Relaxed structures: CdZn3S4

In CdZn3S4, a fraction x of the S atoms was replaced by Te. Every composition used one cell of 8 atoms with 4 of these sites, and the atoms and the lattice relaxed.

CdZn3S4 (Amm2), relaxed in r2SCAN+D3(BJ) (our DFT code):
{"group": "Amm2", "cell": {"a": 3.863, "b": 7.764, "c": 11.004}, "sites": [["Cd", "2b", 0.5, 0, 0.5024], ["S", "2a", 0, 0, 0.3617], ["S", "2a", 0, 0, 0.8743], ["S", "4e", 0.5, 0.2371, 0.1311], ["Zn", "2b", 0.5, 0, 0.9993], ["Zn", "4d", 0, 0.2488, 0.75]]}

CdZn3TeS3 (Amm2), relaxed in PBEsol (our DFT code):
{"group": "Amm2", "cell": {"a": 3.969, "b": 8.069, "c": 11.293}, "sites": [["Cd", "2b", 0.5, 0, 0.5249], ["S", "2a", 0, 0, 0.8702], ["S", "4e", 0.5, 0.2317, 0.13], ["Te", "2a", 0, 0, 0.3649], ["Zn", "2b", 0.5, 0, 0.9952], ["Zn", "4d", 0, 0.2349, 0.7424]]}

CdZn3Te2S2 (Amm2), relaxed in r2SCAN+D3(BJ) (our DFT code):
{"group": "Amm2", "cell": {"a": 4.107, "b": 8.341, "c": 11.611}, "sites": [["Cd", "2b", 0.5, 0, 0.5223], ["S", "4e", 0.5, 0.2342, 0.1294], ["Te", "2a", 0, 0, 0.3664], ["Te", "2a", 0, 0, 0.8705], ["Zn", "2b", 0.5, 0, 0.0124], ["Zn", "4d", 0, 0.2476, 0.2348]]}

CdZn3Te2S2 (Amm2), relaxed in rev-vdW-DF2 (CP2K):
{"group": "Amm2", "cell": {"a": 4.165, "b": 8.45, "c": 11.785}, "sites": [["Cd", "2b", 0.5, 0, 0.5209], ["S", "4e", 0.5, 0.2356, 0.1294], ["Te", "2a", 0, 0, 0.3653], ["Te", "2a", 0, 0, 0.8717], ["Zn", "2b", 0.5, 0, 0.014], ["Zn", "4d", 0, 0.249, 0.2346]]}

CdZn3Te4 (Amm2), relaxed in r2SCAN (our DFT code):
{"group": "Amm2", "cell": {"a": 4.395, "b": 8.811, "c": 12.475}, "sites": [["Cd", "2b", 0.5, 0, 0.5017], ["Te", "2a", 0, 0, 0.3647], ["Te", "2a", 0, 0, 0.8747], ["Te", "4e", 0.5, 0.2401, 0.1298], ["Zn", "2b", 0.5, 0, 0.9993], ["Zn", "4d", 0, 0.2488, 0.75]]}

CdZn3Te4 (Amm2), relaxed in PBEsol (our DFT code):
{"group": "Amm2", "cell": {"a": 4.359, "b": 8.735, "c": 12.362}, "sites": [["Cd", "2b", 0.5, 0, 0.5017], ["Te", "2a", 0, 0, 0.3648], ["Te", "2a", 0, 0, 0.8748], ["Te", "4e", 0.5, 0.2401, 0.1298], ["Zn", "2b", 0.5, 0, 0.9992], ["Zn", "4d", 0, 0.2484, 0.75]]}
